Relaxed structures: WMoN2

One point defect at a time was put into WMoN2: Mo vacancy; W vacancy. The perfect cell has 32 atoms. Its lattice was held, and the atoms relaxed.

A neutral Mo vacancy in WMoN2 (P63/mmc), 32-atom cell, relaxed in PBE (Quantum ESPRESSO):
{"group": "P-3m1", "cell": {"a": 5.726, "c": 11.481}, "sites": [["Mo", "1a", 0, 0, 0], ["Mo", "3e", 0, 0.5, 0], ["Mo", "3f", 0, 0.5, 0.5], ["N", "2d", "1/3", "2/3", 0.6284], ["N", "2d", "1/3", "2/3", 0.8675], ["N", "6i", 0.1662, 0.3324, 0.1324], ["N", "6i", 0.1679, 0.3359, 0.3698], ["W", "2c", 0, 0, 0.258], ["W", "6i", 0.0041, 0.5021, 0.2518]]}

A neutral W vacancy in WMoN2 (P63/mmc), 32-atom cell, relaxed in PBE (Quantum ESPRESSO):
{"group": "P-6m2", "cell": {"a": 5.726, "c": 11.481}, "sites": [["Mo", "2i", "2/3", "1/3", 0.2325], ["Mo", "6n", 0.1675, 0.3349, 0.2472], ["N", "2g", 0, 0, 0.381], ["N", "2h", "1/3", "2/3", 0.1157], ["N", "6n", 0.0008, 0.5004, 0.3826], ["N", "6n", 0.3318, 0.1659, 0.1225], ["W", "1f", "2/3", "1/3", 0.5], ["W", "3j", 0.1652, 0.3304, 0], ["W", "3k", 0.1675, 0.335, 0.5]]}
